Relaxed structures: Sn3Ge3N8

In Sn3Ge3N8, every Sn atom was replaced by Si, Zr or Hf. Each began in the structure of Sn3Ge3N8, and the atoms and the lattice relaxed within its symmetry.

Zr3Ge3N8 (P-6), unstable to distortion according to a learned potential, relaxed in PBEsol (VASP):
{"group": "P-6", "cell": {"a": 8.536, "c": 3.255}, "sites": [["Ge", "3j", 0.0895, 0.5003, 0], ["N", "1b", 0, 0, 0.5], ["N", "1c", "1/3", "2/3", 0], ["N", "3j", 0.3618, 0.3398, 0], ["N", "3k", 0.0226, 0.3649, 0.5], ["Zr", "3k", 0.2686, 0.1791, 0.5]]}

Hf3Ge3N8 (P-6), relaxed in r2SCAN (VASP):
{"group": "P-6", "cell": {"a": 8.51, "c": 3.254}, "sites": [["Ge", "3j", 0.42, 0.1737, 0], ["Hf", "3k", 0.1613, 0.7643, 0.5], ["N", "1d", "1/3", "2/3", 0.5], ["N", "1e", "2/3", "1/3", 0], ["N", "3j", 0.003, 0.6908, 0], ["N", "3k", 0.3507, 0.0384, 0.5]]}
